Sc3Mn3B (Fd-3m)

The starting structure is that of Hf3Zn3C (Fd-3m), with Zn replaced by Mn, Hf replaced by Sc, and C replaced by B.

Method
VASP relaxed the atoms and the lattice in PBE, with PBE PAW potentials (B, Sc_sv, Mn_pv), a 520 eV cutoff, Gaussian smearing of 0.1 eV and 4×4×4 k-points along the computed cell's own vectors. The spins are collinear and spin–orbit coupling is left out, so no moment has an orbital part. An atom's moment is the part within a sphere round it, so the atoms' moments needn't add up to the cell's. In a test, such moments on V to Ni lay typically 0.2 to 0.4 μB from measured ordered moments. In a test, a search of spin orders like the one below ended with antiparallel spins for three in four known antiferromagnets, and with parallel ones for seven in eight ferromagnets.

Computing times, on virtual CPUs of a shared Intel Xeon server
Method | k-points | Work | Runs | Total CPU time
PBE (VASP) | 4×4×4 | 1 cell of 28 atoms, relaxed | 5 | 31 h
A total includes any relaxation, mostly from another method's geometry, and further runs for band edges, spin states, other properties or references, whose cells and meshes can differ.

The PBE formation energy is against the pure elements, each relaxed by the same method, and has no fitted corrections. In a test on known compounds, such values lay typically 0.05 eV per atom from measured enthalpies, and over 0.18 in one case of ten. It doesn't show whether the crystal is stable against other compounds.

Structure
The crystal is cubic (Fd-3m). Its 28-atom cell in extended XYZ format, in Å:
28
Lattice="0 6.135 6.135 6.135 0 6.135 6.135 6.135 0" pbc="T T T"
B 4.601 4.601 1.534
B 4.601 1.534 4.601
B 1.534 4.601 4.601
B 1.534 1.534 1.534
Sc 3.067 3.067 5.555
Sc 3.067 0.58 3.067
Sc 0.58 3.067 3.067
Sc 3.067 3.067 0.58
Sc 3.067 5.555 3.067
Sc 5.555 3.067 3.067
Sc 6.135 6.135 9.782
Sc 6.135 2.488 6.135
Sc 2.488 6.135 6.135
Sc 6.135 6.135 2.488
Sc 6.135 9.782 6.135
Sc 9.782 6.135 6.135
Mn 8.292 8.292 10.113
Mn 8.292 10.113 8.292
Mn 10.113 8.292 8.292
Mn 10.113 10.113 10.113
Mn 7.046 7.046 5.224
Mn 7.046 5.224 7.046
Mn 5.224 7.046 7.046
Mn 5.224 5.224 5.224
Mn 4.601 4.601 7.669
Mn 4.601 7.669 4.601
Mn 7.669 4.601 4.601
Mn 7.669 7.669 7.669

Spin moments in μB, in the same order of atoms:
PBE: 0.03 0.03 0.03 0.03 0.02 0.02 0.02 0.02 0.02 0.02 0.02 0.02 0.02 0.02 0.02 0.02 2.78 2.78 2.78 2.78 2.78 2.78 2.78 2.78 −2.70 −2.70 −2.70 −2.70

Results
Property | Method and value
Net spin moment of the 28-atom cell | PBE gives 12.82 μB
Formation energy | PBE gives −0.032 eV/atom
Volume | PBE gives 16.49 Å³ per atom

In PBE the state given has antiparallel spins that don't cancel, and no gap or one of under 0.1 eV. Its spins started with sizes of 4 μB on Mn. The crystal was first relaxed from a start with parallel spins, and two other patterns of signs were then tried at that geometry. The first state is the one given. The nearest other had antiparallel spins that cancel, and lay 56 meV per atom of Mn above it. An order that wasn't tried may lie lower. The relaxation kept the symmetry of the atoms and their starting spins. Any distortions of under 0.02 Å were then averaged out.